Relaxed structures: Zr5MoRh4

Films of Zr5MoRh4 with (110) faces were cut to different thicknesses. Each has the bulk's composition, and bare surfaces. The in-plane lattice was held at the bulk's, and all atoms relaxed.

Zr5MoRh4 (P4/mmm), relaxed in r2SCAN+SOC:
{"group": "P4/mmm", "cell": {"a": 3.331, "c": 16.069}, "sites": [["Mo", "1d", 0.5, 0.5, 0.5], ["Rh", "2h", 0.5, 0.5, 0.0986], ["Rh", "2h", 0.5, 0.5, 0.2928], ["Zr", "1a", 0, 0, 0], ["Zr", "2g", 0, 0, 0.198], ["Zr", "2g", 0, 0, 0.4]]}

The (110) surface of Zr5MoRh4 (P4/mmm), 4.7 Å film, relaxed in r2SCAN:
20
Lattice="16.0669 0 0 0 4.7107 0 0 0 15.3353" pbc="T T F"
Zr 6.419 2.355 6.447
Zr 9.648 2.355 6.447
Zr 0 2.355 6.483
Zr 3.219 2.355 6.483
Zr 12.848 2.355 6.483
Rh 1.591 0 6.765
Rh 4.748 0 6.758
Mo 8.033 0 6.792
Rh 11.319 0 6.758
Rh 14.476 0 6.765
Mo 8.033 2.355 8.544
Rh 1.591 2.355 8.571
Rh 4.748 2.355 8.578
Rh 11.319 2.355 8.578
Rh 14.476 2.355 8.571
Zr 0 0 8.852
Zr 3.219 0 8.853
Zr 6.419 0 8.888
Zr 9.648 0 8.888
Zr 12.848 0 8.853

The (110) surface of Zr5MoRh4 (P4/mmm), 4.7 Å film, relaxed in PBEsol:
20
Lattice="15.9103 0 0 0 4.6706 0 0 0 15.3353" pbc="T T F"
Zr 0 2.335 6.484
Zr 3.186 2.335 6.482
Zr 6.359 2.335 6.459
Zr 9.552 2.335 6.459
Zr 12.724 2.335 6.482
Rh 1.576 0 6.768
Rh 4.704 0 6.763
Mo 7.955 0 6.778
Rh 11.207 0 6.763
Rh 14.334 0 6.768
Rh 1.576 2.335 8.567
Rh 4.704 2.335 8.573
Mo 7.955 2.335 8.558
Rh 11.207 2.335 8.573
Rh 14.334 2.335 8.567
Zr 0 0 8.851
Zr 3.186 0 8.854
Zr 6.359 0 8.876
Zr 9.552 0 8.876
Zr 12.724 0 8.854

The (110) surface of Zr5MoRh4 (P4/mmm), 4.7 Å film, relaxed in r2SCAN+SOC:
20
Lattice="16.0691 0 0 0 4.7109 0 0 0 15.3353" pbc="T T F"
Zr 6.419 2.355 6.447
Zr 9.65 2.355 6.447
Zr 0 2.355 6.483
Zr 3.219 2.355 6.482
Zr 12.85 2.355 6.482
Rh 1.592 0 6.765
Rh 4.75 0 6.758
Mo 8.035 0 6.793
Rh 11.319 0 6.758
Rh 14.478 0 6.765
Mo 8.035 2.355 8.543
Rh 1.592 2.355 8.571
Rh 4.75 2.355 8.578
Rh 11.319 2.355 8.578
Rh 14.478 2.355 8.571
Zr 0 0 8.853
Zr 3.219 0 8.853
Zr 6.419 0 8.889
Zr 9.65 0 8.889
Zr 12.85 0 8.853

The (110) surface of Zr5MoRh4 (P4/mmm), 7.0 Å film, relaxed in r2SCAN:
30
Lattice="16.0669 0 0 0 4.7107 0 0 0 17.6706" pbc="T T F"
Mo 8.033 0 6.523
Zr 0 2.355 6.457
Zr 3.209 2.355 6.47
Zr 6.426 2.355 6.505
Zr 9.641 2.355 6.505
Zr 12.858 2.355 6.47
Rh 1.593 0 6.71
Rh 4.747 0 6.688
Rh 11.319 0 6.688
Rh 14.474 0 6.71
Zr 0 0 8.835
Zr 3.202 0 8.835
Zr 6.423 0 8.835
Zr 9.644 0 8.835
Zr 12.865 0 8.835
Rh 1.554 2.355 8.835
Rh 4.657 2.355 8.835
Mo 8.033 2.355 8.835
Rh 11.41 2.355 8.835
Rh 14.513 2.355 8.835
Rh 1.593 0 10.96
Rh 4.747 0 10.982
Rh 11.319 0 10.982
Rh 14.474 0 10.96
Mo 8.033 0 11.148
Zr 0 2.355 11.213
Zr 3.209 2.355 11.2
Zr 6.426 2.355 11.165
Zr 9.641 2.355 11.165
Zr 12.858 2.355 11.2

The (110) surface of Zr5MoRh4 (P4/mmm), 7.0 Å film, relaxed in PBEsol:
30
Lattice="15.9103 0 0 0 4.6706 0 0 0 17.6706" pbc="T T F"
Zr 0 2.335 6.479
Zr 3.181 2.335 6.487
Zr 6.364 2.335 6.517
Zr 9.546 2.335 6.517
Zr 12.729 2.335 6.487
Mo 7.955 0 6.569
Rh 1.579 0 6.714
Rh 4.704 0 6.698
Rh 11.206 0 6.698
Rh 14.331 0 6.714
Zr 0 0 8.835
Zr 3.172 0 8.835
Zr 6.359 0 8.835
Zr 9.551 0 8.835
Zr 12.738 0 8.835
Rh 1.542 2.335 8.835
Rh 4.622 2.335 8.835
Mo 7.955 2.335 8.835
Rh 11.288 2.335 8.835
Rh 14.368 2.335 8.835
Rh 1.579 0 10.956
Rh 4.704 0 10.973
Rh 11.206 0 10.973
Rh 14.331 0 10.956
Mo 7.955 0 11.102
Zr 0 2.335 11.192
Zr 3.181 2.335 11.183
Zr 6.364 2.335 11.153
Zr 9.546 2.335 11.153
Zr 12.729 2.335 11.183

The (110) surface of Zr5MoRh4 (P4/mmm), 7.0 Å film, relaxed in r2SCAN+SOC:
30
Lattice="16.0691 0 0 0 4.7109 0 0 0 17.6706" pbc="T T F"
Mo 8.035 0 6.523
Zr 0 2.355 6.458
Zr 3.209 2.355 6.47
Zr 6.427 2.355 6.505
Zr 9.642 2.355 6.505
Zr 12.86 2.355 6.47
Rh 1.593 0 6.71
Rh 4.749 0 6.688
Rh 11.32 0 6.688
Rh 14.476 0 6.71
Zr 0 0 8.835
Zr 3.202 0 8.835
Zr 6.423 0 8.835
Zr 9.646 0 8.835
Zr 12.867 0 8.835
Rh 1.555 2.355 8.835
Rh 4.659 2.355 8.835
Mo 8.035 2.355 8.835
Rh 11.41 2.355 8.835
Rh 14.514 2.355 8.835
Rh 1.593 0 10.96
Rh 4.749 0 10.983
Rh 11.32 0 10.983
Rh 14.476 0 10.96
Mo 8.035 0 11.148
Zr 0 2.355 11.213
Zr 3.209 2.355 11.201
Zr 6.427 2.355 11.166
Zr 9.642 2.355 11.166
Zr 12.86 2.355 11.201

The (110) surface of Zr5MoRh4 (P4/mmm), 9.3 Å film, relaxed in r2SCAN+SOC:
40
Lattice="16.0691 0 0 0 4.7109 0 0 0 20.006" pbc="T T F"
Zr 0 2.355 6.437
Zr 3.214 2.355 6.453
Zr 6.433 2.355 6.497
Zr 9.636 2.355 6.497
Zr 12.855 2.355 6.453
Mo 8.035 0 6.591
Rh 1.584 0 6.728
Rh 4.719 0 6.693
Rh 11.35 0 6.693
Rh 14.485 0 6.728
Zr 0 0 8.826
Zr 3.218 0 8.825
Zr 6.428 0 8.819
Zr 9.642 0 8.819
Zr 12.851 0 8.825
Rh 1.566 2.355 8.759
Rh 4.679 2.355 8.775
Mo 8.035 2.355 8.797
Rh 11.39 2.355 8.775
Rh 14.504 2.355 8.759
Rh 1.566 0 11.247
Rh 4.679 0 11.231
Mo 8.035 0 11.209
Rh 11.39 0 11.231
Rh 14.504 0 11.247
Zr 0 2.355 11.18
Zr 3.218 2.355 11.181
Zr 6.428 2.355 11.187
Zr 9.642 2.355 11.187
Zr 12.851 2.355 11.181
Rh 1.584 2.355 13.278
Rh 4.719 2.355 13.313
Rh 11.35 2.355 13.313
Rh 14.485 2.355 13.278
Mo 8.035 2.355 13.415
Zr 6.433 0 13.508
Zr 9.636 0 13.508
Zr 0 0 13.569
Zr 3.214 0 13.553
Zr 12.855 0 13.553
